Relaxed structures from a DFT study of interstitial Al in Si2CN4 (Aea2)

They can include metastable forms and reference structures, such as a clean host or a free molecule. Learned potentials proposed many of the starting structures, and made any amorphous part.

A periodic cell (AlC24N96Si48, charge +3), relaxed in r2SCAN:
169
Lattice="0 -13.9259 0 0 0 -14.5487 10.9346 -6.963 -7.2743" pbc="T T T"
N 10.777 -8.135 -21.582
N 10.212 -17.123 -21.091
Si 7.646 -18.083 -19.399
Si 10.349 -16.724 -19.426
Si 8.709 -9.766 -19.399
N 10.698 -15.07 -19.217
C 10.917 -13.893 -19.183
N 8.341 -8.157 -19.102
C 8.187 -6.962 -19.139
N 8.039 -5.768 -19.107
N 8.861 -17.095 -18.658
N 7.525 -10.768 -18.648
N 10.245 -10.109 -18.646
Si 8.71 -16.756 -16.974
Si 7.67 -11.121 -16.971
Si 4.937 -9.767 -17.008
Si 10.392 -9.776 -16.963
Si 5.971 -4.147 -16.981
N 8.342 -15.135 -16.683
C 8.182 -13.94 -16.71
N 8.026 -12.743 -16.669
N 10.851 -8.181 -16.666
N 5.289 -8.141 -16.73
C 5.414 -6.942 -16.735
N 5.518 -5.741 -16.655
N 7.498 -17.746 -16.238
N 10.225 -17.146 -16.228
N 6.152 -10.721 -16.235
N 8.895 -10.152 -16.216
N 3.408 -10.112 -16.244
N 4.779 -3.124 -16.236
Si 7.64 -18.11 -14.57
Si 4.945 -16.65 -14.586
Si 5.995 -11.064 -14.569
Si 3.281 -9.724 -14.595
Si 10.388 -16.809 -14.546
Si 0.533 -11.093 -14.543
Si 8.745 -9.801 -14.537
Si 2.199 -4.077 -14.505
N 2.993 -7.979 -14.367
N 10.74 -15.183 -14.262
C 0.07 -13.912 -14.283
C 5.432 -13.855 -14.289
N 5.529 -12.657 -14.271
N 8.416 -8.164 -14.279
C 8.145 -6.992 -14.278
N 5.317 -15.057 -14.222
N 0.326 -12.735 -14.189
N 7.842 -5.821 -14.199
C 2.862 -6.842 -14.069
N 6.122 -17.666 -13.827
N 8.873 -17.185 -13.806
N 7.5 -10.746 -13.798
N 2.026 -10.567 -13.797
N 10.249 -10.215 -13.794
N 4.782 -10.057 -13.808
N 0.668 -3.774 -13.812
N 3.402 -3.045 -13.802
N 2.771 -5.639 -13.667
Si 0.457 -4.119 -12.154
Si 6.011 -4.116 -12.184
Si 3.236 -2.562 -12.169
Si 8.728 -16.815 -12.135
Si 7.676 -11.18 -12.14
Si 2.195 -10.932 -12.134
Si 10.414 -9.858 -12.108
Si 4.984 -9.822 -12.125
C 5.45 -6.973 -11.971
N 5.248 -5.732 -11.986
C 8.165 -14.012 -11.912
C 2.778 -13.736 -11.851
N 8.002 -12.818 -11.924
N 2.66 -12.55 -11.892
N 5.473 -8.15 -11.887
Al 3.42 -5.148 -11.869
N 8.311 -15.208 -11.846
N 10.782 -8.239 -11.834
N 0.262 -5.751 -11.816
N 2.907 -14.941 -11.741
N 2.08 -3.736 -11.468
N 7.474 -17.789 -11.384
N 10.229 -17.194 -11.384
N 6.152 -10.803 -11.374
N 0.686 -10.651 -11.38
N 8.891 -10.232 -11.376
N 3.438 -9.974 -11.374
N 4.634 -3.339 -11.397
N 2.821 -5.743 -10.136
Si 7.644 -18.155 -9.696
Si 4.918 -16.808 -9.692
Si 10.383 -16.817 -9.714
Si 6.011 -11.169 -9.687
Si 0.525 -11.096 -9.721
Si 8.738 -9.864 -9.706
Si 3.301 -9.794 -9.665
C 2.905 -6.928 -9.71
Si 2.178 -4.091 -9.72
N 5.306 -15.185 -9.627
N 10.739 -15.188 -9.454
C 5.455 -13.987 -9.55
C 0.068 -13.946 -9.491
N 0.249 -12.755 -9.545
C 8.16 -7.056 -9.482
N 7.957 -5.866 -9.487
C 10.92 -13.999 -9.431
N 5.593 -12.795 -9.446
N 8.336 -8.246 -9.435
N 3.014 -8.065 -9.41
N 6.117 -17.782 -8.962
N 8.865 -17.19 -8.969
N 2.036 -10.688 -8.959
N 10.264 -10.184 -8.955
N 0.682 -3.858 -8.979
N 7.526 -10.838 -8.947
N 4.802 -10.166 -8.946
N 3.402 -3.226 -8.935
Si 8.693 -16.788 -7.302
Si 7.692 -11.158 -7.259
Si 2.202 -11.125 -7.285
Si 10.377 -9.753 -7.3
Si 0.529 -4.209 -7.27
Si 5.966 -4.189 -7.263
Si 4.961 -9.83 -7.249
Si 3.241 -2.84 -7.242
N 8.297 -15.164 -7.077
C 2.722 -13.95 -7.099
N 2.59 -12.754 -7.122
C 0.003 -7.035 -7.058
N 0.219 -5.849 -7.088
N 2.856 -15.147 -7.042
C 8.205 -13.962 -7.042
N 5.336 -8.204 -7.007
C 5.452 -7.005 -7.03
N 5.551 -5.803 -7.013
N 8.121 -12.761 -6.946
N 7.485 -17.754 -6.535
N 0.686 -10.802 -6.535
N 6.168 -10.812 -6.523
N 3.427 -10.173 -6.536
N 8.885 -10.137 -6.524
N 2.039 -3.839 -6.526
N 4.764 -3.193 -6.527
Si 0.533 -11.185 -4.859
Si 3.256 -9.829 -4.856
Si 4.911 -16.759 -4.844
Si 6.008 -11.149 -4.84
Si 2.203 -4.209 -4.842
N 5.261 -15.139 -4.572
C 5.455 -13.95 -4.588
N 0.177 -12.814 -4.613
N 2.868 -8.215 -4.58
C 2.736 -7.018 -4.613
N 2.606 -5.821 -4.587
C 0.014 -0.083 -4.615
N 5.645 -12.762 -4.539
N 6.131 -17.729 -4.106
N 2.046 -10.809 -4.106
N 4.781 -10.168 -4.117
N 0.691 -3.873 -4.076
N 3.397 -3.212 -4.096
Si 2.204 -11.147 -2.428
Si 0.537 -4.234 -2.398
Si 3.241 -2.836 -2.428
C 2.699 -13.963 -2.162
N 2.758 -15.172 -2.121
N 2.635 -12.758 -2.13
N 0.179 -5.847 -2.062
N 0.683 -10.796 -1.678
N 2.089 -3.907 -1.643

A periodic cell (AlC24N96Si48, charge +1), relaxed in r2SCAN:
169
Lattice="0 -13.9259 0 0 0 -14.5487 10.9346 -6.963 -7.2743" pbc="T T T"
C 10.913 -20.857 -21.576
N 10.744 -8.126 -21.566
N 10.219 -17.061 -21.066
Si 7.678 -18.172 -19.428
Si 10.34 -16.696 -19.388
Si 8.692 -9.851 -19.389
C 8.194 -7.05 -19.16
N 8.163 -5.843 -19.164
N 10.606 -15.056 -19.071
C 10.881 -13.881 -19.148
N 8.226 -8.253 -19.086
N 8.833 -17.133 -18.652
N 10.239 -10.126 -18.654
N 7.527 -10.894 -18.642
Si 8.631 -16.805 -16.984
Si 7.704 -11.186 -16.968
Si 4.949 -9.934 -16.99
Si 10.39 -9.736 -16.985
Si 6.01 -4.345 -17.012
Al 5.565 -15.119 -16.867
C 10.844 -20.814 -16.745
N 7.797 -15.256 -16.72
N 3.33 -15.064 -16.744
C 8.031 -14.029 -16.729
N 5.359 -8.3 -16.724
N 10.682 -8.086 -16.735
C 5.422 -7.1 -16.705
N 8.149 -12.843 -16.646
N 5.473 -5.888 -16.615
N 4.885 -3.15 -16.308
N 7.509 -17.888 -16.23
N 10.181 -16.992 -16.245
N 6.169 -10.897 -16.199
N 3.43 -10.251 -16.217
N 8.893 -10.188 -16.219
N 5.448 -15.076 -14.83
Si 4.964 -16.765 -14.576
Si 10.363 -16.691 -14.552
Si 3.26 -9.771 -14.566
Si 7.671 -18.124 -14.525
Si 0.504 -11.069 -14.528
Si 6.015 -11.086 -14.499
Si 8.744 -9.8 -14.546
Si 2.216 -4.098 -14.546
C 5.539 -13.909 -14.399
N 2.937 -8.114 -14.414
C 2.782 -6.917 -14.381
N 10.661 -15.06 -14.258
C 10.885 -13.876 -14.327
N 0.158 -12.701 -14.258
N 8.323 -8.182 -14.319
C 8.158 -6.993 -14.263
N 2.643 -5.717 -14.307
N 5.648 -12.759 -14.133
N 7.978 -5.805 -14.142
N 6.159 -17.674 -13.791
N 8.86 -17.108 -13.809
N 7.531 -10.768 -13.777
N 2.024 -10.685 -13.786
N 4.772 -10.14 -13.793
N 10.261 -10.114 -13.796
N 0.71 -3.739 -13.8
N 3.451 -3.098 -13.827
Si 8.707 -16.734 -12.128
Si 7.682 -11.091 -12.087
Si 2.168 -11.038 -12.105
Si 4.928 -9.759 -12.109
Si 10.423 -9.766 -12.117
Si 0.544 -4.106 -12.125
Si 5.984 -4.124 -12.106
Si 3.282 -2.752 -12.127
C 10.921 -20.873 -11.9
N 8.283 -15.113 -11.906
N 2.964 -15.038 -11.929
C 2.729 -13.854 -11.902
C 8.175 -13.913 -11.877
N 5.31 -8.132 -11.886
C 5.441 -6.935 -11.905
N 0.212 -5.743 -11.883
N 5.566 -5.737 -11.876
N 2.511 -12.672 -11.835
N 8.051 -12.715 -11.803
N 10.828 -8.149 -11.825
N 7.504 -17.712 -11.376
N 10.226 -17.069 -11.378
N 0.655 -10.662 -11.368
N 6.151 -10.724 -11.37
N 3.41 -10.097 -11.362
N 8.903 -10.116 -11.367
N 2.058 -3.711 -11.385
N 4.788 -3.124 -11.377
Si 7.664 -18.068 -9.697
Si 4.949 -16.717 -9.686
Si 10.377 -16.718 -9.697
Si 5.99 -11.085 -9.688
Si 0.481 -11.034 -9.698
Si 8.737 -9.767 -9.687
Si 3.257 -9.738 -9.677
Si 2.214 -4.084 -9.704
C 5.488 -13.908 -9.455
C 8.215 -6.952 -9.455
C 2.735 -6.912 -9.467
N 2.557 -5.719 -9.464
N 5.352 -15.105 -9.421
N 10.745 -15.091 -9.436
N 0.054 -12.652 -9.425
N 5.628 -12.712 -9.444
N 2.911 -8.105 -9.417
N 8.38 -8.144 -9.419
N 8.055 -5.758 -9.433
N 6.145 -17.725 -8.958
N 8.869 -17.084 -8.95
N 2.002 -10.686 -8.951
N 0.7 -3.704 -8.961
N 7.508 -10.727 -8.949
N 4.766 -10.134 -8.93
N 10.256 -10.136 -8.944
N 3.431 -3.131 -8.943
Si 8.69 -16.748 -7.269
Si 2.171 -11.087 -7.283
Si 7.67 -11.135 -7.281
Si 10.391 -9.763 -7.266
Si 5.982 -4.18 -7.285
Si 0.546 -4.102 -7.295
Si 3.285 -2.789 -7.257
Si 4.952 -9.825 -7.237
C 8.174 -13.95 -7.051
N 2.48 -12.727 -7.053
N 8.12 -12.748 -7.088
N 0.153 -5.727 -7.066
N 8.25 -15.152 -6.968
N 2.91 -15.098 -6.955
C 2.708 -13.91 -7.029
N 5.343 -8.201 -6.96
C 5.459 -7.002 -7.027
N 5.571 -5.799 -7.035
N 7.513 -17.785 -6.544
N 6.158 -10.827 -6.511
N 0.659 -10.689 -6.537
N 3.415 -10.165 -6.516
N 8.886 -10.163 -6.52
N 2.06 -3.783 -6.538
N 4.804 -3.168 -6.526
Si 5.992 -11.35 -4.851
Si 0.493 -11.084 -4.869
Si 2.201 -4.2 -4.877
Si 4.992 -16.775 -4.841
Si 3.291 -9.846 -4.834
N 5.682 -12.99 -4.746
N 0.083 -12.708 -4.636
C 2.769 -7.023 -4.605
N 2.534 -5.839 -4.636
N 3.007 -8.204 -4.511
N 5.457 -15.3 -4.175
N 2.014 -10.767 -4.102
N 4.782 -10.318 -4.094
N 6.139 -3.991 -4.132
N 0.697 -3.8 -4.104
N 3.432 -3.243 -4.13
C 5.593 -13.945 -3.896
Si 3.281 -2.845 -2.489
Si 2.148 -11.123 -2.433
Si 0.541 -4.132 -2.423
C 2.822 -13.939 -2.232
N 2.424 -12.816 -2.198
C 0.031 -6.944 -2.164
N 0.265 -5.761 -2.103
N 0.663 -10.728 -1.665
N 2.062 -3.706 -1.673

A periodic cell (AlC24N96Si48, charge -1), relaxed in r2SCAN:
169
Lattice="0 -13.9259 0 0 0 -14.5487 10.9346 -6.963 -7.2743" pbc="T T T"
N 10.805 -8.164 -21.518
N 10.239 -17.098 -21.079
Si 7.674 -18.075 -19.405
Si 10.4 -16.747 -19.403
Si 8.733 -9.784 -19.393
C 8.209 -6.965 -19.153
N 10.779 -15.124 -19.131
N 8.366 -8.159 -19.112
N 8.057 -5.77 -19.123
N 8.888 -17.103 -18.649
N 7.507 -10.748 -18.649
N 10.249 -10.15 -18.649
Si 8.738 -16.751 -16.97
Si 7.666 -11.11 -16.975
Si 4.927 -9.787 -16.977
Si 10.411 -9.793 -16.972
Si 6.002 -4.147 -16.978
N 8.355 -15.127 -16.706
C 8.193 -13.933 -16.739
N 8.03 -12.739 -16.712
N 5.299 -8.16 -16.711
N 10.777 -8.166 -16.715
C 5.461 -6.966 -16.742
N 5.623 -5.772 -16.712
N 7.518 -17.72 -16.228
N 10.248 -17.111 -16.219
N 6.154 -10.745 -16.222
N 8.895 -10.158 -16.229
N 3.414 -10.15 -16.229
N 4.782 -3.18 -16.231
Si 4.935 -16.743 -14.556
Si 0.521 -11.104 -14.555
Si 3.262 -9.789 -14.554
Si 8.738 -9.777 -14.556
Si 2.2 -4.145 -14.557
Si 7.676 -18.064 -14.547
Si 10.426 -16.771 -14.534
Si 6.005 -11.099 -14.542
N 8.316 -8.154 -14.357
N 5.302 -15.115 -14.292
N 10.829 -15.141 -14.28
C 5.468 -13.921 -14.317
N 0.146 -12.732 -14.296
N 5.632 -12.728 -14.283
N 2.887 -8.162 -14.294
C 2.732 -6.967 -14.323
C 8.19 -6.957 -14.336
N 2.577 -5.772 -14.293
N 8.044 -5.761 -14.26
C 0.001 -0.004 -14.301
N 6.156 -17.703 -13.812
N 8.892 -17.091 -13.806
N 2.039 -10.749 -13.803
N 7.518 -10.735 -13.794
N 4.775 -10.143 -13.798
N 10.255 -10.113 -13.806
N 0.689 -3.793 -13.799
N 3.422 -3.181 -13.803
Si 8.741 -16.727 -12.127
Si 2.199 -11.108 -12.127
Si 7.689 -11.078 -12.108
Si 4.933 -9.777 -12.121
Si 10.391 -9.663 -12.131
Si 0.538 -4.147 -12.123
Si 6.009 -4.135 -12.133
Si 3.271 -2.823 -12.123
N 2.894 -15.123 -11.861
N 8.389 -15.094 -11.875
C 2.734 -13.929 -11.892
C 8.22 -13.901 -11.894
N 2.574 -12.734 -11.864
N 8.052 -12.709 -11.857
N 5.291 -8.148 -11.88
C 0.005 -6.967 -11.886
C 5.468 -6.955 -11.898
N 0.165 -5.773 -11.854
N 5.635 -5.762 -11.882
N 10.503 -7.982 -11.848
N 10.897 -19.754 -11.709
N 7.508 -17.673 -11.392
N 10.251 -17.099 -11.38
N 0.682 -10.754 -11.38
N 6.155 -10.739 -11.373
N 3.416 -10.144 -11.375
N 8.893 -10.115 -11.362
N 2.051 -3.787 -11.373
N 4.785 -3.18 -11.379
Al 9.612 -6.789 -10.669
Si 7.699 -18.152 -9.733
Si 4.974 -16.771 -9.697
Si 10.393 -16.738 -9.709
Si 0.528 -11.112 -9.7
Si 6.009 -11.095 -9.694
Si 3.259 -9.79 -9.694
Si 8.734 -9.677 -9.685
N 8.255 -5.838 -9.722
Si 2.216 -4.146 -9.695
C 5.537 -13.945 -9.465
C 10.927 -13.912 -9.502
N 8.651 -7.986 -9.536
C 2.747 -6.966 -9.466
C 0.001 -0.008 -9.465
N 5.381 -15.143 -9.434
N 10.764 -15.107 -9.445
N 0.157 -12.739 -9.444
N 5.706 -12.749 -9.443
N 2.9 -8.161 -9.437
N 2.586 -5.772 -9.44
C 7.721 -7.021 -9.233
N 6.17 -17.792 -8.964
N 8.881 -17.115 -8.963
N 3.444 -3.183 -8.957
N 2.03 -10.74 -8.947
N 7.5 -10.656 -8.94
N 4.763 -10.168 -8.941
N 10.246 -10.14 -8.94
N 0.698 -3.791 -8.948
Si 8.721 -16.748 -7.295
Si 2.204 -11.134 -7.272
Si 7.667 -11.082 -7.284
Si 4.923 -9.781 -7.268
Si 10.405 -9.782 -7.273
Si 6.001 -4.186 -7.279
Si 0.531 -4.14 -7.265
Si 3.279 -2.816 -7.28
C 2.776 -13.929 -7.059
C 8.197 -13.917 -7.076
N 2.705 -12.726 -7.096
N 8.048 -12.72 -7.064
N 2.932 -15.122 -7.027
N 8.348 -15.114 -7.032
N 5.293 -8.167 -6.976
C 0.026 -6.977 -7.034
C 5.464 -6.975 -7.015
N 0.16 -5.777 -7.008
N 5.577 -5.776 -6.923
N 7.518 -17.726 -6.532
N 0.677 -10.825 -6.517
N 6.148 -10.754 -6.524
N 3.4 -10.132 -6.523
N 8.89 -10.136 -6.517
N 2.057 -3.79 -6.534
N 4.799 -3.178 -6.54
C 0.4 -13.963 -5.05
Si 4.945 -16.751 -4.864
Si 5.988 -11.108 -4.851
Si 2.188 -4.128 -4.852
Si 0.492 -11.209 -4.825
Si 3.234 -9.788 -4.847
N 5.32 -15.126 -4.584
C 5.469 -13.93 -4.612
N 5.626 -12.735 -4.573
N 2.851 -8.16 -4.561
C 2.683 -6.965 -4.598
N 2.508 -5.77 -4.57
N 6.162 -17.714 -4.103
N 2.035 -10.789 -4.109
N 4.765 -10.142 -4.103
N 0.691 -3.693 -4.109
N 3.436 -3.193 -4.108
Si 2.192 -11.12 -2.433
Si 0.52 -4.115 -2.447
Si 3.267 -2.825 -2.436
N 2.898 -15.126 -2.165
C 2.729 -13.933 -2.182
N 0.158 -5.755 -2.225
N 2.561 -12.741 -2.121
N 0.682 -10.74 -1.679
N 2.045 -3.786 -1.683

A periodic cell (AlC24N96Si48, charge -3), relaxed in r2SCAN:
169
Lattice="0 -13.9259 0 0 0 -14.5487 10.9346 -6.963 -7.2743" pbc="T T T"
N 10.31 -16.987 -21.041
Si 7.725 -17.949 -19.408
Si 8.734 -9.708 -19.412
Si 10.499 -16.661 -19.336
Al 9.34 -13.801 -19.152
C 8.268 -6.859 -19.159
N 8.477 -8.049 -19.116
N 8.069 -5.669 -19.142
N 10.842 -15.033 -18.923
N 8.935 -16.989 -18.657
N 7.488 -10.628 -18.669
N 10.23 -10.166 -18.656
C 8.445 -13.842 -17.296
Si 8.751 -16.564 -16.965
Si 7.701 -11.152 -17.006
Si 4.95 -9.76 -16.979
Si 10.404 -9.806 -16.976
Si 6.044 -4.088 -17.001
C 5.481 -6.925 -16.777
N 5.687 -5.736 -16.79
N 8.046 -12.723 -16.714
N 10.826 -8.18 -16.749
N 5.267 -8.112 -16.709
N 8.397 -14.99 -16.622
N 7.54 -17.642 -16.246
N 10.26 -17.099 -16.223
N 6.17 -10.717 -16.243
N 3.43 -10.145 -16.231
N 8.879 -10.095 -16.228
N 4.782 -3.19 -16.222
Si 7.694 -18.042 -14.588
Si 10.426 -16.751 -14.558
Si 6.03 -11.132 -14.587
Si 8.731 -9.78 -14.555
Si 4.938 -16.765 -14.543
Si 0.499 -11.078 -14.532
Si 3.273 -9.829 -14.546
Si 2.173 -4.184 -14.532
N 8.053 -5.761 -14.373
N 5.261 -15.135 -14.263
C 0.016 -13.913 -14.322
C 5.468 -13.947 -14.323
N 5.635 -12.754 -14.303
N 0.042 -12.704 -14.292
N 2.884 -8.204 -14.263
C 2.715 -7.011 -14.305
C 8.216 -6.954 -14.333
N 2.549 -5.816 -14.292
N -0.001 -1.197 -14.302
N 10.852 -15.15 -14.217
N 8.38 -8.147 -14.231
N 6.178 -17.719 -13.802
N 8.915 -17.121 -13.792
N 2.056 -10.814 -13.82
N 7.517 -10.742 -13.791
N 4.798 -10.175 -13.824
N 10.245 -10.148 -13.793
N 0.646 -3.858 -13.782
N 3.421 -3.234 -13.803
Si 8.75 -16.753 -12.125
Si 2.199 -11.184 -12.142
Si 7.671 -11.113 -12.117
Si 4.934 -9.848 -12.139
Si 10.392 -9.793 -12.119
Si 0.516 -4.223 -12.076
Si 6.037 -4.185 -12.124
Si 3.274 -2.886 -12.122
N 8.38 -15.127 -11.861
C 2.724 -14.007 -11.916
C 8.219 -13.932 -11.896
N 2.476 -12.832 -11.935
N 8.062 -12.738 -11.87
N 5.253 -8.198 -11.878
N 10.77 -8.167 -11.853
C 5.474 -7.014 -11.913
N 5.709 -5.829 -11.906
N 2.966 -15.183 -11.843
N 0.11 -5.845 -11.666
N 7.538 -17.716 -11.36
N 10.261 -17.115 -11.373
N 0.7 -10.81 -11.381
N 6.166 -10.765 -11.366
N 3.461 -10.3 -11.41
N 8.886 -10.146 -11.358
N 2.036 -3.8 -11.398
N 4.794 -3.25 -11.38
C 0.668 -7.02 -11.28
C 1.913 -7.095 -10.247
N 2.336 -8.299 -9.991
Si 3.134 -9.716 -9.795
Si 7.712 -18.02 -9.663
Si 4.905 -16.784 -9.703
Si 10.422 -16.735 -9.697
Si 0.527 -11.118 -9.692
Si 5.947 -11.083 -9.677
Si 8.7 -9.783 -9.675
N 2.341 -5.984 -9.693
Si 2.16 -4.342 -9.75
N 5.141 -15.113 -9.47
N 10.882 -15.118 -9.513
C 5.354 -13.921 -9.472
N 8.352 -8.133 -9.458
C 8.211 -6.934 -9.459
C 0.009 -0.018 -9.474
N 0.128 -12.745 -9.411
N 5.524 -12.723 -9.444
N 8.077 -5.735 -9.411
N 2.057 -10.817 -8.952
N 4.713 -10.04 -9.003
N 3.418 -3.369 -8.968
N 6.186 -17.661 -8.944
N 8.928 -17.054 -8.922
N 7.478 -10.736 -8.936
N 10.237 -10.119 -8.94
N 0.683 -3.807 -8.946
Si 2.213 -11.147 -7.285
Si 10.403 -9.769 -7.254
Si 4.889 -9.712 -7.319
Si 0.515 -4.171 -7.282
Si 6.052 -4.074 -7.262
Si 3.248 -2.888 -7.326
Si 8.762 -16.518 -7.244
N 2.827 -15.173 -7.178
N 8.361 -14.928 -7.165
Si 7.663 -11.148 -7.23
C 2.714 -13.974 -7.096
N 2.59 -12.778 -6.962
N 5.152 -8.06 -7.031
C 0.015 -6.986 -7.006
C 5.44 -6.888 -7.048
N 0.129 -5.786 -6.971
N 5.732 -5.718 -6.994
N 7.974 -12.675 -6.812
N 6.124 -10.637 -6.554
N 8.864 -10.013 -6.55
N 7.549 -17.586 -6.526
N 0.692 -10.792 -6.528
N 3.399 -10.141 -6.534
N 2.033 -3.812 -6.519
N 4.767 -3.16 -6.536
C 8.467 -13.838 -6.416
Si 4.928 -16.687 -4.867
Si 0.538 -11.12 -4.852
Si 6.004 -11.032 -4.891
Si 3.254 -9.784 -4.86
Si 2.2 -4.145 -4.844
C 5.421 -13.85 -4.655
N 5.207 -15.04 -4.635
N 0.171 -12.745 -4.559
N 5.592 -12.659 -4.616
N 2.837 -8.163 -4.601
C 2.704 -6.966 -4.606
C 0.003 -0.012 -4.601
N 2.566 -5.768 -4.544
N 6.184 -17.611 -4.118
N 2.051 -10.764 -4.096
N 4.769 -10.093 -4.108
N 0.687 -3.78 -4.088
N 3.424 -3.18 -4.096
Si 2.207 -11.112 -2.416
Si 0.509 -4.135 -2.41
Si 3.265 -2.837 -2.413
N 2.884 -15.135 -2.159
C 2.73 -13.94 -2.183
C 0.019 -6.954 -2.21
N 2.569 -12.745 -2.15
N 0.125 -5.753 -2.147
N 0.696 -10.749 -1.669
N 2.035 -3.798 -1.662

A periodic cell (AlC24N96Si48, charge -2, atomic moments summing to 0.5 μB), relaxed in r2SCAN:
169
Lattice="0 -13.9259 0 0 0 -14.5487 10.9346 -6.963 -7.2743" pbc="T T T"
N 10.239 -17.084 -21.087
Si 7.689 -18.035 -19.406
Si 10.418 -16.733 -19.413
Si 8.745 -9.761 -19.4
C 10.932 -13.903 -19.199
C 8.228 -6.932 -19.173
N 10.799 -15.102 -19.139
N 8.387 -8.128 -19.127
N 8.069 -5.737 -19.145
N 6.171 -17.697 -18.641
N 8.894 -17.066 -18.645
N 7.509 -10.71 -18.64
N 10.253 -10.122 -18.632
Si 8.734 -16.73 -16.969
Si 7.663 -11.088 -16.969
Si 4.91 -9.79 -16.952
Si 10.413 -9.778 -16.956
Si 6.015 -4.145 -16.97
N 8.343 -15.108 -16.691
C 8.188 -13.914 -16.74
N 8.032 -12.719 -16.732
N 5.288 -8.161 -16.691
N 10.765 -8.151 -16.673
C 5.47 -6.97 -16.738
C 10.901 -6.953 -16.71
N 5.656 -5.779 -16.729
N 7.523 -17.707 -16.216
N 10.241 -17.078 -16.213
N 6.146 -10.748 -16.212
N 3.391 -10.146 -16.217
N 8.894 -10.148 -16.207
N 4.796 -3.199 -16.204
Si 0.429 -11.187 -14.605
Si 7.682 -18.072 -14.537
Si 4.95 -16.785 -14.514
Si 10.393 -16.734 -14.534
N 0.009 -12.825 -14.465
Si 5.99 -11.125 -14.533
Si 3.19 -9.844 -14.525
Si 8.728 -9.792 -14.529
Si 2.2 -4.139 -14.532
N 5.345 -15.155 -14.292
N 10.777 -15.108 -14.27
C 5.502 -13.961 -14.309
N 5.678 -12.767 -14.291
N 8.369 -8.161 -14.287
C 2.66 -7.001 -14.295
C 8.225 -6.965 -14.319
N 2.494 -5.803 -14.288
N 8.085 -5.769 -14.304
N 2.818 -8.201 -14.249
N 6.175 -17.749 -13.769
N 8.88 -17.092 -13.783
N 1.977 -10.867 -13.831
N 7.5 -10.741 -13.778
N 4.731 -10.198 -13.803
N 10.242 -10.146 -13.779
N 0.7 -3.687 -13.788
N 3.439 -3.211 -13.776
Al 1.127 -14.097 -13.728
C 2.453 -14.055 -12.244
Si 8.697 -16.767 -12.088
Si 2.163 -11.263 -12.127
Si 7.684 -11.086 -12.086
Si 4.894 -9.851 -12.122
Si 10.387 -9.759 -12.098
Si 6.039 -4.214 -12.079
Si 0.544 -4.109 -12.128
Si 3.293 -2.772 -12.08
N 8.278 -15.131 -11.854
C 8.197 -13.925 -11.875
N 5.277 -8.227 -11.866
N 10.824 -8.14 -11.886
C 5.468 -7.037 -11.891
N 5.642 -5.845 -11.881
N 0.122 -5.74 -11.927
N 8.124 -12.716 -11.849
N 3.033 -15.102 -11.717
N 2.518 -12.834 -11.739
N 10.242 -17.066 -11.385
N 0.662 -10.756 -11.371
N 6.134 -10.806 -11.381
N 3.373 -10.205 -11.405
N 8.862 -10.053 -11.35
N 2.062 -3.81 -11.369
N 4.817 -3.243 -11.356
N 7.565 -17.824 -11.33
Si 5.012 -16.808 -9.689
Si 10.389 -16.713 -9.705
Si 0.506 -11.107 -9.703
Si 6.009 -11.142 -9.696
Si 3.24 -9.835 -9.735
Si 2.223 -4.163 -9.7
Si 7.815 -18.238 -9.607
Si 8.743 -9.611 -9.639
N 10.908 -15.133 -9.462
N 2.892 -8.192 -9.481
C 2.72 -6.999 -9.481
N 5.425 -15.189 -9.366
C 5.557 -13.989 -9.429
N 5.727 -12.791 -9.408
N 0.074 -12.717 -9.399
N 2.54 -5.806 -9.418
N 8.582 -8.04 -9.209
N 8.499 -5.69 -9.07
N 6.207 -17.831 -8.952
N 8.854 -16.931 -8.979
N 7.489 -10.655 -8.955
N 10.223 -10.268 -8.957
N 4.743 -10.209 -8.963
N 2.014 -10.756 -8.945
N 0.706 -3.778 -8.937
N 3.471 -3.233 -8.944
C 9.017 -6.87 -8.741
C 10.147 -6.905 -7.739
Si 8.733 -16.679 -7.289
Si 2.186 -11.114 -7.278
Si 7.659 -11.054 -7.297
Si 4.914 -9.79 -7.305
Si 10.373 -9.749 -7.334
Si 6.04 -4.178 -7.273
Si 0.541 -4.128 -7.26
Si 3.3 -2.833 -7.288
N 10.716 -8.096 -7.229
C 2.748 -13.933 -7.061
N 8.011 -12.689 -7.06
N 5.253 -8.155 -7.08
N 2.936 -15.123 -7.042
C 8.202 -13.877 -7.024
N 2.562 -12.741 -7.009
C 0.01 -6.952 -7.023
C 5.484 -6.973 -7.028
N 0.182 -5.759 -6.991
N 8.395 -15.063 -6.913
N 5.691 -5.793 -6.895
N 7.523 -17.652 -6.516
N 0.676 -10.745 -6.523
N 6.144 -10.717 -6.521
N 3.408 -10.148 -6.529
N 8.888 -10.142 -6.512
N 2.057 -3.763 -6.521
N 4.802 -3.203 -6.526
Si 4.951 -16.745 -4.857
Si 6.001 -11.084 -4.851
Si 3.265 -9.772 -4.858
Si 0.515 -11.083 -4.843
Si 2.207 -4.119 -4.846
N 5.316 -15.109 -4.612
C 0.014 -13.905 -4.61
C 5.485 -13.915 -4.632
N 0.167 -12.71 -4.568
N 5.655 -12.722 -4.593
N 2.925 -8.135 -4.608
C 2.753 -6.942 -4.63
N 2.59 -5.748 -4.596
N 2.036 -10.716 -4.111
N 4.769 -10.143 -4.086
N 0.693 -3.766 -4.101
N 3.438 -3.167 -4.091
Si 2.17 -11.094 -2.438
Si 0.548 -4.15 -2.427
Si 3.288 -2.821 -2.408
C 2.763 -13.917 -2.226
N 2.592 -12.725 -2.229
C 0.123 -6.979 -2.222
N 0.315 -5.795 -2.203
N 2.941 -15.109 -2.148
N 0.656 -10.754 -1.714
N 2.063 -3.769 -1.666
